Orthorhombic Ti3V2Mn3 from first principles

The starting structure is a calculated one from the Alexandria database (agm005579195).

How was it computed?
We optimised the atoms and lattice with plane-wave r2SCAN in VASP, keeping the symmetry. We then ran SOGGA (VASP) on the result. For comparison we relaxed it with PBEsol (VASP) and the machine-learned potential MACE-MPA-0.

Computing times, on virtual CPUs of a shared Intel Xeon server
Method | k-points | One run
r2SCAN (VASP) | 13×13×13 | 8.2 min on 16 CPUs
PBEsol (VASP) | 13×13×13 | 1.7 min on 16 CPUs
SOGGA (VASP) | 13×13×13 | 5.1 min on 6 CPUs
MACE-MPA-0 | n/a | under 1 s on 1 CPU
One run is the wall time to compute the 8-atom cell from scratch, at fixed geometry with those k-points, plus any analysis of its bands, orbitals and charges, which differs between methods.

The properties listed below are for a state with no moment on Mn. The formation energy's elemental references include antiferromagnetic fcc Mn. SOGGA is a GGA for solids, which keeps the gradient expansion to second order. The density of states is a broadened average over interpolated bands, and can be 20% or more from the value at the Fermi level itself.

Where are the atoms?
The crystal is orthorhombic (Immm). Its primitive cell in extended XYZ format, in Å:
8
Lattice="-2.9592 0 0 0 4.2823 0 1.4796 -2.1412 -8.3573" pbc="T T T"
Ti 0 0 0
Ti 0 2.141 -2.015
Ti -1.48 0 -6.342
V -1.48 2.141 -4.383
V 0 0 -3.974
Mn -1.48 2.141 0
Mn 0 2.141 -6.192
Mn -1.48 0 -2.165

What does the calculation predict?
Property | Method and value
Formation energy (eV/atom) | r2SCAN gives −0.097, PBEsol gives −0.257, MACE-MPA-0 gives −0.272
Volume per atom (Å³) | r2SCAN gives 13.24, PBEsol gives 12.82, MACE-MPA-0 gives 13.31
Bulk modulus (GPa) | MACE-MPA-0 gives 174
Density of states at E_F (states/eV per atom) | r2SCAN gives 0.83, PBEsol gives 0.97, SOGGA gives 0.94

It has no band gap in r2SCAN, and the states at the Fermi level are mainly Mn d, V d and Ti d.

What is known of its stability?
At 0 K, MACE-MPA-0 finds no imaginary vibration in a supercell of 64 atoms.